Computed properties of Cu2ZrTeS2 (C2/m)

Cu2ZrTeS2 was derived from Cu2ZrTe3 (C2/m) by replacing 66.7% of the Te by S in an ordered pattern.

How was it computed?
We optimised the atoms and lattice with plane-wave r2SCAN in VASP, keeping the symmetry. We then ran the hybrid HSE06 (VASP) on the result. For comparison we relaxed it with PBEsol (VASP) and the machine-learned potential PET-OMAD-S.

Computing times, on virtual CPUs of a shared Intel Xeon server
Method | k-points | One run
r2SCAN (VASP) | 7×4×7 | not given
r2SCAN (GPAW) | 7×4×7 | 25 min on 8 CPUs
PBEsol (VASP) | 7×4×7 | not given
r2SCAN-L (VASP) | 7×4×7 | not given
HSE06 (VASP) | 4×2×4 | not given
PET-OMAD-S | n/a | under 1 s on 1 CPU
One run is the wall time to compute the 12-atom cell from scratch, at fixed geometry with those k-points, plus any analysis of its bands, orbitals and charges, which differs between methods.

Spin-orbit coupling is left out of the properties listed below, though the crystal holds Te. The formation energy's elemental references include the S8 molecule.

Where are the atoms?
The crystal is monoclinic, C2/m (No. 12), with a = 19.439 Å, b = 3.856 Å, c = 6.879 Å, β = 100.5°. Its sites are Cu 4i (0.0527, 0, 0.151), 4i (0.2957, 0, 0.520); Zr 4i (0.6583, 0, 0.046); Te 4i (0.0777, 0, 0.789); S 4i (0.2452, 0, 0.209), 4i (0.5947, 0, 0.319).

What does the calculation predict?
Property | Method and value
Band gap (eV) | r2SCAN gives 0.27, HSE06 gives 0.72, PBEsol gives 0.00
Formation energy (eV/atom) | r2SCAN gives −0.871, PBEsol gives −0.752, PET-OMAD-S gives −0.760
Volume per atom (Å³) | r2SCAN gives 21.12, PBEsol gives 19.68, PET-OMAD-S gives 19.68
Bulk modulus (GPa) | PET-OMAD-S gives 51

What is known of its stability?
At 0 K, PET-OMAD-S finds it unstable, with imaginary vibration at the zone centre (down to 31i cm⁻¹). Its r2SCAN energy of mixing from Cu2ZrTe3 and Cu2ZrS3 in the C2/m structure is +33 meV/atom.